Relaxed structures: ZrSnTe4

In ZrSnTe4, one Sn atom in 4 was replaced by Ga, Nb or Sb. All runs used one cell of 24 atoms, in which the atoms and the lattice relaxed.

Ga substituting for Sn in ZrSnTe4 (P-3m1), 1 in 4, relaxed in PBE+D3(BJ) (VASP):
{"group": "P-3m1", "cell": {"a": 7.92, "c": 12.954}, "sites": [["Ga", "1a", 0, 0, 0], ["Sn", "3e", 0, 0.5, 0], ["Te", "2d", "1/3", "2/3", 0.1419], ["Te", "2d", "1/3", "2/3", 0.6385], ["Te", "6i", 0.16, 0.32, 0.8634], ["Te", "6i", 0.1666, 0.3331, 0.3622], ["Zr", "1b", 0, 0, 0.5], ["Zr", "3f", 0, 0.5, 0.5]]}

Nb substituting for Sn in ZrSnTe4 (P-3m1), 1 in 4, relaxed in PBE+D3(BJ) (VASP):
{"group": "P-3m1", "cell": {"a": 7.973, "c": 12.886}, "sites": [["Nb", "1a", 0, 0, 0], ["Sn", "3e", 0, 0.5, 0], ["Te", "2d", "1/3", "2/3", 0.1438], ["Te", "2d", "1/3", "2/3", 0.6378], ["Te", "6i", 0.1566, 0.3132, 0.8637], ["Te", "6i", 0.1665, 0.333, 0.3623], ["Zr", "1b", 0, 0, 0.5], ["Zr", "3f", 0, 0.5, 0.5]]}

Sb substituting for Sn in ZrSnTe4 (P-3m1), 1 in 4, relaxed in PBE+D3(BJ) (VASP):
{"group": "P-3m1", "cell": {"a": 7.98, "c": 13.0}, "sites": [["Sb", "1a", 0, 0, 0], ["Sn", "3e", 0, 0.5, 0], ["Te", "2d", "1/3", "2/3", 0.1402], ["Te", "2d", "1/3", "2/3", 0.636], ["Te", "6i", 0.1667, 0.3335, 0.3633], ["Te", "6i", 0.1683, 0.3366, 0.8578], ["Zr", "1b", 0, 0, 0.5], ["Zr", "3f", 0, 0.5, 0.5]]}
